Relaxed structures: LiHS

In LiHS, one Li atom in 16 was replaced by Zn or Pb. All runs used one cell of 48 atoms, in which the atoms and the lattice relaxed.

LiHS (Ama2), relaxed in PBEsol:
{"group": "Ama2", "cell": {"a": 6.106, "b": 5.516, "c": 5.419}, "sites": [["H", "4b", 0.25, 0.4338, 0.5558], ["Li", "4a", 0, 0, 0.5034], ["S", "4b", 0.25, 0.2636, 0.7377]]}

Zn substituting for Li in LiHS (Ama2), 1 in 16, relaxed in PBEsol:
{"group": "C2", "cell": {"a": 16.31, "b": 10.794, "c": 10.866, "beta": 131.25}, "sites": [["H", "4c", 0.1168, 0.7292, 0.8953], ["H", "4c", 0.121, 0.9731, 0.1437], ["H", "4c", 0.1244, 0.9707, 0.6496], ["H", "4c", 0.1258, 0.4708, 0.1544], ["H", "4c", 0.1259, 0.2239, 0.9032], ["H", "4c", 0.1282, 0.2218, 0.4049], ["H", "4c", 0.1289, 0.4743, 0.6582], ["H", "4c", 0.1296, 0.7187, 0.4076], ["Li", "2a", 0, 0.2453, 0], ["Li", "2b", 0, 0.2498, 0.5], ["Li", "2b", 0, 0.7454, 0.5], ["Li", "4c", 0.0029, 0.0022, 0.7487], ["Li", "4c", 0.0041, 0.4942, 0.2576], ["Li", "4c", 0.2476, 0.2464, 0.7486], ["Li", "4c", 0.249, 0.9933, 0.9978], ["Li", "4c", 0.2493, 0.4962, 0.495], ["Li", "4c", 0.25, 0.7457, 0.7504], ["S", "4c", 0.1141, 0.6388, 0.9832], ["S", "4c", 0.1178, 0.8815, 0.2298], ["S", "4c", 0.1248, 0.3792, 0.2419], ["S", "4c", 0.125, 0.8812, 0.7408], ["S", "4c", 0.1257, 0.1318, 0.4926], ["S", "4c", 0.1262, 0.383, 0.7441], ["S", "4c", 0.1272, 0.6286, 0.4949], ["S", "4c", 0.1276, 0.1313, 0.9922], ["Zn", "2a", 0, 0.7521, 0]]}

Pb substituting for Li in LiHS (Ama2), 1 in 16, spin-polarized, relaxed in PBEsol:
{"group": "C2", "cell": {"a": 16.856, "b": 10.468, "c": 11.482, "beta": 131.84}, "sites": [["H", "4c", 0.088, 0.5163, 0.0486], ["H", "4c", 0.109, 0.2595, 0.8112], ["H", "4c", 0.1141, 0.5221, 0.575], ["H", "4c", 0.1149, 0.7911, 0.3187], ["H", "4c", 0.1167, 0.7722, 0.8243], ["H", "4c", 0.1316, 0.0211, 0.5842], ["H", "4c", 0.1385, 0.0268, 0.0753], ["H", "4c", 0.178, 0.2744, 0.4201], ["Li", "2a", 0, 0.7589, 0], ["Li", "2b", 0, 0.2562, 0.5], ["Li", "2b", 0, 0.758, 0.5], ["Li", "4c", 0.0063, 0.0145, 0.7573], ["Li", "4c", 0.0069, 0.497, 0.2585], ["Li", "4c", 0.2352, 0.7536, 0.7323], ["Li", "4c", 0.2368, 0.4854, 0.0054], ["Li", "4c", 0.2394, 0.0189, 0.4733], ["Li", "4c", 0.2462, 0.7484, 0.245], ["Pb", "2a", 0, 0.2646, 0], ["S", "4c", 0.1156, 0.6147, 0.0011], ["S", "4c", 0.118, 0.8845, 0.2394], ["S", "4c", 0.1187, 0.6203, 0.5018], ["S", "4c", 0.119, 0.8725, 0.7508], ["S", "4c", 0.1221, 0.1237, 0.5027], ["S", "4c", 0.1244, 0.3646, 0.7579], ["S", "4c", 0.1574, 0.3627, 0.3152], ["S", "4c", 0.1606, 0.1248, 0.0225]]}
